Orthorhombic Fe4WTeO12 from first principles

This crystal was modelled from Fe2TeO6 (P42/mnm) by replacing 50% of the Te by Se in an ordered pattern, then replacing Se by W.

How was it computed?
We optimised the atoms and lattice with plane-wave PBEsol, keeping the symmetry. For comparison we relaxed it with the machine-learned potential PET-OMat-S.

Computing times, on virtual CPUs of a shared Intel Xeon (Granite Rapids) server
Method | k-points | One run
PBEsol | 7×7×4 | 82 s on 6 CPUs
HSEsol | 4×4×2 | 4.8 min on 4 CPUs
PET-OMat-S | n/a | under 1 s on 1 CPU
One run is the wall time to compute the 18-atom cell from scratch, at fixed geometry with those k-points, plus any analysis of its bands, orbitals and charges, which differs between methods.

The density of states is a broadened average over interpolated bands, and can be 20% or more from the value at the Fermi level itself. PBEsol often misses the gap of magnetic compounds like this one. Bulk Fe4WTeO12 was computed with parallel spins. At its relaxed geometry under PBEsol, the lower of two antiparallel starts ends within 15 meV per magnetic atom, so the true order is left open.

Where are the atoms?
The crystal is orthorhombic (Cmmm). Its primitive cell in extended XYZ format, in Å:
18
Lattice="4.4587 -0.0289 0 -0.0289 4.4587 0 0 0 8.7238" pbc="T T T"
O 0.891 0.891 5.922
O 3.539 3.539 5.922
O 0.891 0.891 2.802
O 3.136 1.294 1.413
O 1.294 3.136 1.413
O 1.294 3.136 7.311
O 3.581 3.581 0
O 3.029 1.401 4.362
O 1.401 3.029 4.362
O 3.136 1.294 7.311
O 3.539 3.539 2.802
O 0.849 0.849 0
Fe 2.215 2.215 2.842
Fe 0 0 7.293
Fe 2.215 2.215 5.882
Fe 0 0 1.431
W 2.215 2.215 0
Te 0 0 4.362

What does the calculation predict?
Property | Method and value
Formation energy (eV/atom) | PBEsol gives −1.436
Spin moment per atom (μB) | PBEsol gives 0.26
Volume per atom (Å³) | PBEsol gives 9.63, PET-OMat-S gives 11.23
Density of states within 0.4 eV of E_F (states/eV per atom) | PBEsol gives 0.48

It has no band gap in PBEsol, and the states at the Fermi level are mainly Fe d. r2SCAN in a DFT program has no result, as it didn't converge within the allowed steps.

What is known of its stability?
At 0 K, PET-OMat-S finds it unstable against strain.